Relaxed structures: TiO2

In TiO2, a fraction x of the Ti atoms was replaced by Hf. Every composition used one cell of 12 atoms with 4 of these sites, and the atoms and the lattice relaxed.

TiO2 (P42/mnm), relaxed in PBE+U+D3(BJ) (our DFT code):
{"group": "P4_2/mnm", "cell": {"a": 4.607, "c": 2.985}, "sites": [["O", "4g", 0.1952, 0.8048, 0], ["Ti", "2b", 0, 0, 0.5]]}

TiO2 (P42/mnm), relaxed in r2SCAN+D3(BJ)-ATM (our DFT code):
{"group": "P4_2/mnm", "cell": {"a": 4.587, "c": 2.951}, "sites": [["O", "4g", 0.1956, 0.8044, 0], ["Ti", "2b", 0, 0, 0.5]]}

HfTi3O8 (Immm), relaxed in PBE+U+D3(BJ) (our DFT code):
{"group": "Immm", "cell": {"a": 6.1, "b": 6.582, "c": 6.629}, "sites": [["Hf", "2d", 0, 0.5, 0], ["O", "4i", 0, 0, 0.1925], ["O", "4j", 0, 0.5, 0.3115], ["O", "8n", 0.2371, 0.1994, 0.5], ["Ti", "2c", 0, 0, 0.5], ["Ti", "4e", 0.2494, 0.5, 0.5]]}

HfTiO4 (I41md), relaxed in PBEsol (VASP):
{"group": "I4_1md", "cell": {"a": 6.658, "c": 6.144}, "sites": [["Hf", "4a", 0, 0, 0.9998], ["O", "8b", 0, 0.1927, 0.2629], ["O", "8b", 0, 0.1965, 0.7374], ["Ti", "4a", 0, 0, 0.4997]]}

HfTiO4 (I41md), relaxed in PBE+U+D3(BJ) (our DFT code):
{"group": "I4_1md", "cell": {"a": 6.699, "c": 6.218}, "sites": [["Hf", "4a", 0, 0, 0.9989], ["O", "8b", 0, 0.1923, 0.263], ["O", "8b", 0, 0.1968, 0.7382], ["Ti", "4a", 0, 0, 0.4985]]}

HfTiO4 (I41md), relaxed in r2SCAN+D3(BJ)-ATM (our DFT code):
{"group": "I4_1md", "cell": {"a": 6.665, "c": 6.172}, "sites": [["Hf", "4a", 0, 0, 0.9994], ["O", "8b", 0, 0.1923, 0.2637], ["O", "8b", 0, 0.1968, 0.7371], ["Ti", "4a", 0, 0, 0.499]]}

Hf3TiO8 (Immm), relaxed in PBEsol (VASP):
{"group": "Immm", "cell": {"a": 6.276, "b": 6.727, "c": 6.73}, "sites": [["Hf", "2b", 0, 0.5, 0.5], ["Hf", "4f", 0.25, 0.5, 0], ["O", "4g", 0, 0.2986, 0], ["O", "4h", 0, 0.1967, 0.5], ["O", "8m", 0.2379, 0, 0.1909], ["Ti", "2a", 0, 0, 0]]}

Hf3TiO8 (Immm), relaxed in PBE+U+D3(BJ) (our DFT code):
{"group": "Immm", "cell": {"a": 6.341, "b": 6.782, "c": 6.782}, "sites": [["Hf", "2b", 0, 0.5, 0.5], ["Hf", "4f", 0.2499, 0, 0.5], ["O", "4i", 0, 0, 0.2983], ["O", "4j", 0, 0.5, 0.1966], ["O", "8n", 0.2379, 0.1908, 0], ["Ti", "2a", 0, 0, 0]]}

HfO2 (P42/mnm), relaxed in PBE+U+D3(BJ) (our DFT code):
{"group": "P4_2/mnm", "cell": {"a": 4.856, "c": 3.228}, "sites": [["Hf", "2b", 0, 0, 0.5], ["O", "4g", 0.195, 0.805, 0]]}

HfO2 (P42/mnm), relaxed in r2SCAN+D3(BJ)-ATM (our DFT code):
{"group": "P4_2/mnm", "cell": {"a": 4.83, "c": 3.218}, "sites": [["Hf", "2b", 0, 0, 0.5], ["O", "4g", 0.195, 0.805, 0]]}
